Relaxed structures: PdS2Cl6

Hydrostatic pressure was applied to PdS2Cl6. The atoms and the lattice relaxed at each pressure.

PdS2Cl6 (P-1), relaxed in HSE06+D3 (VASP):
{"group": "P-1", "cell": {"a": 4.536, "b": 6.753, "c": 8.23, "alpha": 103.71, "beta": 97.37, "gamma": 94.43}, "sites": [["Cl", "2i", 0.0901, 0.4896, 0.2189], ["Cl", "2i", 0.2601, 0.1894, 0.4381], ["Cl", "2i", 0.2967, 0.1394, 0.84], ["Pd", "1a", 0, 0, 0], ["S", "2i", 0.3027, 0.2396, 0.2128]]}

PdS2Cl6 (P-1), relaxed in rVV10 (our DFT code):
{"group": "P-1", "cell": {"a": 4.432, "b": 6.582, "c": 8.151, "alpha": 103.6, "beta": 98.41, "gamma": 94.72}, "sites": [["Cl", "2i", 0.0768, 0.5095, 0.2214], ["Cl", "2i", 0.2657, 0.1946, 0.4547], ["Cl", "2i", 0.3182, 0.1407, 0.8357], ["Pd", "1a", 0, 0, 0], ["S", "2i", 0.315, 0.2502, 0.2213]]}

PdS2Cl6 (P-1), relaxed in r2SCAN+D3(BJ) (our DFT code):
{"group": "P-1", "cell": {"a": 4.385, "b": 6.662, "c": 8.158, "alpha": 104.25, "beta": 97.91, "gamma": 94.13}, "sites": [["Cl", "2i", 0.0848, 0.4985, 0.2187], ["Cl", "2i", 0.2609, 0.1937, 0.4477], ["Cl", "2i", 0.3108, 0.1401, 0.8386], ["Pd", "1a", 0, 0, 0], ["S", "2i", 0.3125, 0.2423, 0.2176]]}

PdS2Cl6 (P-1), at 1 GPa, relaxed in HSE06+D3 (VASP):
{"group": "P-1", "cell": {"a": 4.372, "b": 6.615, "c": 8.068, "alpha": 103.85, "beta": 97.91, "gamma": 94.64}, "sites": [["Cl", "2i", 0.0886, 0.4983, 0.2214], ["Cl", "2i", 0.2618, 0.1943, 0.4475], ["Cl", "2i", 0.3075, 0.1436, 0.8387], ["Pd", "1a", 0, 0, 0], ["S", "2i", 0.312, 0.2458, 0.2191]]}

PdS2Cl6 (P-1), at 1 GPa, relaxed in rVV10 (our DFT code):
{"group": "P-1", "cell": {"a": 4.219, "b": 6.641, "c": 8.086, "alpha": 103.86, "beta": 99.47, "gamma": 94.1}, "sites": [["Cl", "2i", 0.0794, 0.5077, 0.2195], ["Cl", "2i", 0.2601, 0.1973, 0.4603], ["Cl", "2i", 0.3202, 0.1502, 0.838], ["Pd", "1a", 0, 0, 0], ["S", "2i", 0.3247, 0.2489, 0.2268]]}

PdS2Cl6 (P-1), at 1 GPa, relaxed in r2SCAN+D3(BJ) (our DFT code) (doubtful: it relaxed to a cell whose proportions differ from the given one's by over 8%):
{"group": "P-1", "cell": {"a": 4.059, "b": 6.84, "c": 8.059, "alpha": 104.26, "beta": 99.28, "gamma": 92.71}, "sites": [["Cl", "2i", 0.0927, 0.4922, 0.2157], ["Cl", "2i", 0.2507, 0.1962, 0.4553], ["Cl", "2i", 0.3064, 0.1533, 0.8396], ["Pd", "1a", 0, 0, 0], ["S", "2i", 0.3251, 0.2369, 0.224]]}

PdS2Cl6 (P-1), at 2 GPa, relaxed in HSE06+D3 (VASP):
{"group": "P-1", "cell": {"a": 4.22, "b": 6.586, "c": 7.979, "alpha": 103.95, "beta": 98.59, "gamma": 94.25}, "sites": [["Cl", "2i", 0.0894, 0.5004, 0.2213], ["Cl", "2i", 0.2594, 0.1964, 0.4532], ["Cl", "2i", 0.312, 0.1485, 0.8391], ["Pd", "1a", 0, 0, 0], ["S", "2i", 0.3195, 0.2466, 0.2236]]}

PdS2Cl6 (P-1), at 2 GPa, relaxed in rVV10 (our DFT code) (doubtful: it relaxed to a cell whose proportions differ from the given one's by over 8%):
{"group": "P-1", "cell": {"a": 4.007, "b": 6.767, "c": 8.036, "alpha": 103.95, "beta": 100.7, "gamma": 93.14}, "sites": [["Cl", "2i", 0.0848, 0.502, 0.2173], ["Cl", "2i", 0.2506, 0.1977, 0.4648], ["Cl", "2i", 0.3155, 0.1604, 0.8403], ["Pd", "1a", 0, 0, 0], ["S", "2i", 0.3342, 0.2445, 0.2323]]}

PdS2Cl6 (P-1), at 2 GPa, relaxed in r2SCAN+D3(BJ) (our DFT code) (doubtful: it relaxed to a cell whose proportions differ from the given one's by over 8%):
{"group": "P-1", "cell": {"a": 3.912, "b": 6.863, "c": 7.99, "alpha": 104.31, "beta": 99.98, "gamma": 92.32}, "sites": [["Cl", "2i", 0.0963, 0.4919, 0.2152], ["Cl", "2i", 0.2468, 0.1977, 0.4594], ["Cl", "2i", 0.3042, 0.1589, 0.8395], ["Pd", "1a", 0, 0, 0], ["S", "2i", 0.333, 0.2366, 0.228]]}

PdS2Cl6 (P-1), at 3 GPa, relaxed in HSE06+D3 (VASP):
{"group": "P-1", "cell": {"a": 4.059, "b": 6.638, "c": 7.911, "alpha": 104.03, "beta": 99.33, "gamma": 93.55}, "sites": [["Cl", "2i", 0.0927, 0.4984, 0.2197], ["Cl", "2i", 0.2548, 0.1979, 0.4575], ["Cl", "2i", 0.3113, 0.1543, 0.8396], ["Pd", "1a", 0, 0, 0], ["S", "2i", 0.327, 0.2446, 0.2272]]}

PdS2Cl6 (P-1), at 3 GPa, relaxed in rVV10 (our DFT code):
{"group": "P-1", "cell": {"a": 3.886, "b": 6.806, "c": 7.992, "alpha": 104.0, "beta": 101.54, "gamma": 92.8}, "sites": [["Cl", "2i", 0.0869, 0.4998, 0.2165], ["Cl", "2i", 0.2455, 0.1979, 0.4679], ["Cl", "2i", 0.3134, 0.1666, 0.842], ["Pd", "1a", 0, 0, 0], ["S", "2i", 0.3407, 0.2433, 0.2365]]}

PdS2Cl6 (P-1), at 3 GPa, relaxed in r2SCAN+D3(BJ) (our DFT code) (doubtful: it relaxed to a cell whose proportions differ from the given one's by over 8%):
{"group": "P-1", "cell": {"a": 3.814, "b": 6.859, "c": 7.935, "alpha": 104.35, "beta": 100.42, "gamma": 92.12}, "sites": [["Cl", "2i", 0.0978, 0.4919, 0.2151], ["Cl", "2i", 0.2454, 0.1984, 0.4625], ["Cl", "2i", 0.3034, 0.1628, 0.8392], ["Pd", "1a", 0, 0, 0], ["S", "2i", 0.3389, 0.2366, 0.2308]]}

PdS2Cl6 (P-1), at 4 GPa, relaxed in HSE06+D3 (VASP):
{"group": "P-1", "cell": {"a": 3.904, "b": 6.715, "c": 7.855, "alpha": 104.0, "beta": 100.2, "gamma": 92.84}, "sites": [["Cl", "2i", 0.0973, 0.4952, 0.2182], ["Cl", "2i", 0.2498, 0.1982, 0.461], ["Cl", "2i", 0.3073, 0.1601, 0.8399], ["Pd", "1a", 0, 0, 0], ["S", "2i", 0.3345, 0.2419, 0.2309]]}

PdS2Cl6 (P-1), at 4 GPa, relaxed in rVV10 (our DFT code):
{"group": "P-1", "cell": {"a": 3.806, "b": 6.811, "c": 7.954, "alpha": 104.06, "beta": 102.2, "gamma": 92.66}, "sites": [["Cl", "2i", 0.0871, 0.4988, 0.2163], ["Cl", "2i", 0.2422, 0.1975, 0.4704], ["Cl", "2i", 0.3131, 0.1704, 0.8431], ["Pd", "1a", 0, 0, 0], ["S", "2i", 0.3458, 0.2429, 0.2399]]}

PdS2Cl6 (P-1), at 4 GPa, relaxed in r2SCAN+D3(BJ) (our DFT code):
{"group": "P-1", "cell": {"a": 3.738, "b": 6.85, "c": 7.89, "alpha": 104.41, "beta": 100.81, "gamma": 91.98}, "sites": [["Cl", "2i", 0.099, 0.4921, 0.2149], ["Cl", "2i", 0.2443, 0.1988, 0.4648], ["Cl", "2i", 0.3024, 0.1656, 0.8391], ["Pd", "1a", 0, 0, 0], ["S", "2i", 0.3445, 0.2369, 0.2332]]}
